Relaxed structures: NaBiHf2O6

In NaBiHf2O6, one O atom in 18 (2-fold site) was replaced by N or P. All runs used one cell of 30 atoms, in which the atoms and the lattice relaxed.

N substituting for O (2-fold site) in NaBiHf2O6 (R3), 1 in 18, spin-polarized, relaxed in HSE06:
30
Lattice="-2.8351 4.9513 0.0214 2.8351 4.9513 0.0195 0.0046 -0.0592 -14.4021" pbc="T T T"
Na -2.828 4.888 -14.353
Hf 0.004 6.537 -13.378
O -1.206 5.284 -12.365
O 1.691 6.085 -12.373
O -0.453 8.216 -12.357
Bi 0.008 3.221 -11.756
Hf 0.007 9.832 -11.062
O 0.43 1.695 -10.107
O -1.529 3.598 -10.113
O 1.099 4.354 -10.11
Na 0.006 6.521 -9.575
Hf -0.013 3.237 -8.614
O 1.711 2.971 -7.552
N -0.604 4.967 -7.57
O 1.638 6.89 -7.576
Bi -2.769 4.919 -6.913
Hf -0.004 6.598 -6.246
O 1.313 5.348 -5.283
O 0.439 8.382 -5.26
O -1.726 6.132 -5.222
Na 0.013 3.317 -4.765
Hf 0.006 0.018 -3.788
O -0.471 1.684 -2.759
O 1.622 3.709 -2.765
O -1.153 4.509 -2.761
Bi 0.004 6.608 -2.119
Hf 0.005 3.308 -1.477
O 0.424 5.07 -0.483
O -1.533 6.994 -0.467
O 1.098 7.736 -0.473

N substituting for O (2-fold site) in NaBiHf2O6 (R3), 1 in 18, spin-polarized, relaxed in PBEsol:
30
Lattice="-2.8274 4.9248 0.0173 2.8253 4.9236 0.0146 0.0068 -0.046 -14.3403" pbc="T T T"
Na 0.005 9.796 -14.289
Hf 0.004 6.513 -13.34
O -1.196 5.25 -12.319
O 1.701 6.08 -12.331
O -0.471 8.186 -12.311
Bi 0.005 3.213 -11.758
Hf 0.009 9.793 -11.003
O 0.443 1.693 -10.051
O -1.536 3.58 -10.057
O 1.098 4.373 -10.05
Na 0 6.509 -9.553
Hf 0 3.257 -8.593
N -0.624 4.958 -7.553
O -1.07 7.88 -7.55
O 1.679 6.842 -7.529
Bi -2.751 4.901 -6.935
Hf -0.004 6.543 -6.211
O 1.268 5.328 -5.201
O -1.73 6.119 -5.197
O 0.435 8.334 -5.24
Na -0.001 3.297 -4.742
Hf -0.004 0.012 -3.783
O 1.624 3.661 -2.754
O -1.137 4.497 -2.759
O -0.486 1.676 -2.748
Bi -0.004 6.565 -2.165
Hf 0 3.285 -1.449
O 0.438 5.029 -0.465
O -1.548 6.942 -0.452
O 1.091 7.714 -0.458

N substituting for O (2-fold site) in NaBiHf2O6 (R3), 1 in 18, spin-polarized, relaxed in r2SCAN:
30
Lattice="-2.8341 4.9442 0.02 2.8333 4.9437 0.0173 0.0068 -0.0541 -14.3626" pbc="T T T"
Na 0.008 9.829 -14.294
Hf 0.006 6.532 -13.35
O -1.203 5.274 -12.335
O 1.698 6.087 -12.345
O -0.459 8.211 -12.328
Bi 0.009 3.221 -11.759
Hf 0.009 9.824 -11.021
O 0.445 1.694 -10.073
O -1.537 3.588 -10.077
O 1.098 4.372 -10.076
Na 0.007 6.524 -9.55
Hf -0.007 3.248 -8.598
N -0.606 4.964 -7.553
O 1.655 6.877 -7.55
O -1.102 7.906 -7.536
Bi -2.763 4.914 -6.929
Hf -0.003 6.578 -6.219
O 1.289 5.337 -5.239
O -1.734 6.14 -5.205
O 0.443 8.368 -5.247
Na 0.006 3.311 -4.74
Hf 0.002 0.016 -3.783
O -0.477 1.683 -2.753
O 1.624 3.692 -2.758
O -1.147 4.505 -2.76
Bi 0.001 6.596 -2.149
Hf 0.003 3.301 -1.457
O 0.437 5.056 -0.473
O -1.545 6.972 -0.458
O 1.093 7.74 -0.466

P substituting for O (2-fold site) in NaBiHf2O6 (R3), 1 in 18, spin-polarized, relaxed in HSE06:
30
Lattice="-2.8362 5.0591 0.1456 2.8253 5.053 0.1062 0.0994 -0.365 -14.6726" pbc="T T T"
Hf 0.131 6.355 -13.557
O 1.814 5.836 -12.518
O -0.264 8.016 -12.451
O -1.005 5.054 -12.44
Bi 0.09 2.978 -12.013
Hf 0.126 9.656 -11.156
O -1.374 3.237 -10.373
O 1.231 3.991 -10.359
O 0.507 1.292 -10.31
Na 0.148 6.279 -10.274
Hf 0.139 2.772 -8.868
P -0.64 4.984 -7.727
O -1.107 2.02 -7.53
O -1.067 7.854 -7.51
Bi 2.431 4.904 -6.966
Hf -0.054 6.849 -5.934
O 0.348 8.643 -5.063
O 1.19 5.584 -4.958
O -1.703 6.374 -4.954
Na -0.027 3.439 -4.609
Hf 0.023 0.107 -3.798
O -0.451 1.737 -2.659
O 1.689 3.798 -2.629
O -1.133 4.6 -2.648
Bi 0.033 6.785 -2.007
Hf 0.047 3.412 -1.407
O 0.422 5.165 -0.359
O -1.514 7.139 -0.278
O 1.126 7.867 -0.316
Na -2.805 5.049 0.041

P substituting for O (2-fold site) in NaBiHf2O6 (R3), 1 in 18, spin-polarized, relaxed in PBEsol:
30
Lattice="-2.8172 5.0482 0.1374 2.809 5.0435 0.1046 0.0824 -0.3521 -14.5885" pbc="T T T"
Hf 0.111 6.341 -13.497
O -1.029 5.034 -12.394
O 1.791 5.848 -12.443
O -0.319 8.001 -12.382
Bi 0.081 2.953 -11.995
Hf 0.112 9.633 -11.073
O -1.399 3.237 -10.289
O 1.207 3.998 -10.279
O 0.488 1.286 -10.238
Na 0.136 6.264 -10.212
Hf 0.125 2.785 -8.828
P -0.598 5.022 -7.707
O -1.118 2.044 -7.463
O -1.069 7.868 -7.461
Bi 2.429 4.911 -6.958
Hf -0.042 6.853 -5.911
O 1.198 5.567 -4.952
O 0.353 8.639 -5.031
O -1.674 6.377 -4.905
Na -0.022 3.44 -4.634
Hf 0.024 0.108 -3.78
O -0.471 1.744 -2.66
O 1.686 3.775 -2.621
O -1.108 4.615 -2.637
Bi 0.013 6.761 -2.052
Hf 0.04 3.401 -1.382
O 0.433 5.135 -0.339
O -1.532 7.106 -0.273
O 1.116 7.868 -0.298
Na -2.782 5.023 0.055

P substituting for O (2-fold site) in NaBiHf2O6 (R3), 1 in 18, spin-polarized, relaxed in r2SCAN:
30
Lattice="-2.8339 5.056 0.1439 2.8226 5.0496 0.107 0.0933 -0.3643 -14.6317" pbc="T T T"
Hf 0.123 6.351 -13.529
O 1.806 5.841 -12.478
O -1.017 5.049 -12.412
O -0.286 8.013 -12.42
Bi 0.081 2.974 -12.019
Hf 0.117 9.646 -11.108
O 0.51 1.278 -10.266
O -1.39 3.224 -10.342
O 1.217 3.998 -10.326
Na 0.139 6.269 -10.259
Hf 0.133 2.775 -8.851
P -0.627 4.986 -7.712
O -1.106 2.03 -7.492
O -1.06 7.85 -7.502
Bi 2.446 4.898 -6.965
Hf -0.048 6.844 -5.917
O 0.361 8.636 -5.039
O 1.173 5.575 -4.923
O -1.706 6.386 -4.936
Na -0.026 3.438 -4.598
Hf 0.021 0.109 -3.789
O -0.457 1.741 -2.656
O 1.691 3.787 -2.623
O -1.125 4.609 -2.641
Bi 0.026 6.777 -2.04
Hf 0.045 3.409 -1.387
O 0.434 5.151 -0.344
O -1.53 7.122 -0.27
O 1.122 7.877 -0.305
Na -2.801 5.041 0.06
